Computed properties of TiMo7 (P2/m)

The starting structure is that of Mo (Im-3m), with 1/8 of the Mo replaced by Ti in one ordered arrangement.

The geometry is from PBE (VASP, 450 eV cutoff) under symmetry constraints. Values from the machine-learned potential PET-OMAD-S follow a separate relaxation.

Computing times, on virtual CPUs of a shared server
Method | k-points | One run
PBE (VASP) | 13×4×7 | 3.4 min on 2 CPUs
r2SCAN (VASP) | 13×4×7 | 2.8 min on 6 CPUs
PET-OMAD-S | n/a | under 1 s on 1 CPU
One run is the wall time to compute the 8-atom cell from scratch, at fixed geometry with those k-points, plus any analysis of its bands, orbitals and charges, which differs between methods.

The density of states is a broadened average over interpolated bands, and can be 20% or more from the value at the Fermi level itself.

Method | Formation energy (eV/atom) | Volume per atom (Å³) | Bulk modulus (GPa) | Density of states at E_F (states/eV per atom)
PBE | −0.074 | 15.79 | n/a | 0.55
PET-OMAD-S | −0.066 | 15.30 | 238 | n/a

It has no band gap in PBE, and the states at the Fermi level are mainly Mo d.

At 0 K, PET-OMAD-S finds no imaginary vibration in a supercell of 64 atoms.

The crystal is monoclinic (P2/m). Its primitive cell in POSCAR format:
TiMo7
1.0
2.7503 0 0
0 8.9178 0
-0.9112 0 5.1505
Ti Mo
1 7
Direct
0.5 0.5 0
0.2449 0.7508 0.249
0.5 0 0
0.7551 0.2492 0.751
0 0.5 0.5
0.7551 0.7508 0.751
0 0 0.5
0.2449 0.2492 0.249